Cubic LiTaPtHg from first principles

LiTaPtHg was modelled from LiTaPtZn (F-43m) by replacing Zn by Hg.

We optimised the atoms and lattice with plane-wave r2SCAN in VASP, keeping the symmetry. We then ran the hybrid HSE06 (Quantum ESPRESSO) on the result.

Computing times, on virtual CPUs of a shared Intel Xeon server
Method | k-points | One run
r2SCAN (VASP) | 8×8×8 | not given
rSCAN (GPAW) | 8×8×8 | 68 s on 2 CPUs
mTASK (VASP) | 8×8×8 | not given
HSE06 (Quantum ESPRESSO) | 5×5×5 | not given
HSE12s (VASP) | 4×4×4 | not given
One run is the wall time to compute the 4-atom cell from scratch, at fixed geometry with those k-points, plus any analysis of its bands, orbitals and charges, which differs between methods. Semilocal runs correct the energies, forces and stresses of HSE12s (VASP) for a coarse k-mesh, and a single run's time leaves them out.

The HSE06 k-mesh misses a band edge, which was reached by a step of 0.38 eV along the r2SCAN bands. Spin-orbit coupling is left out of the gap, though the crystal holds Hg and Pt. A mobility here is the drift mobility that phonons alone allow, with no impurities, defects or alloy disorder; a Hall mobility can be 0.6 to 2 times that. It is from the Boltzmann equation at the r2SCAN geometry, with bands fitted to a separate HSE06 run and spin–orbit coupling added. The phonons and couplings are PBEsol's, as the program for them takes no meta-GGA. The phonons are adjusted to match the speeds of sound and zone-centre vibrations of r2SCAN (VASP), and PBEsol's permittivity is lowered by a rule tuned to measured ones. In tests with r2SCAN the mobility was 0.7 to 1.2 times the highest measured one for the purest crystals (Si, Ge, GaAs and InP). Across 33 crystals this ratio was typically 1.3, as it was with PBEsol, and between 0.8 and 5 in four cases out of five. A change of under about 10% can be numerical. For holes, two kinds of valley lie so close in energy that HSE06's usual error could change the mobility greatly.

data_LiTaPtHg
_symmetry_space_group_name_H-M 'F-43m'
_symmetry_Int_Tables_number 216
_cell_length_a 6.347
_cell_length_b 6.347
_cell_length_c 6.347
_cell_angle_alpha 90
_cell_angle_beta 90
_cell_angle_gamma 90
loop_
_atom_site_label
_atom_site_fract_x
_atom_site_fract_y
_atom_site_fract_z
Li1 0 0 0
Hg1 0.25 0.25 0.75
Ta1 0.25 0.25 0.25
Pt1 0 0 0.5

Method | Band gap (eV) | Formation energy (eV/atom) | Volume per atom (Å³) | Electron mobility at 300 K (mean over directions), in cm²/(V s)
r2SCAN | 1.20 | −0.251 | 15.98 | 20.6
HSE06 | 1.33 | n/a | n/a | n/a

In r2SCAN the gap is indirect; the valence edge is mainly Pt d, Pt p and Hg p; the conduction edge is mainly Ta d and Pt d.

At 0 K, r2SCAN finds no imaginary vibration at the zone centre.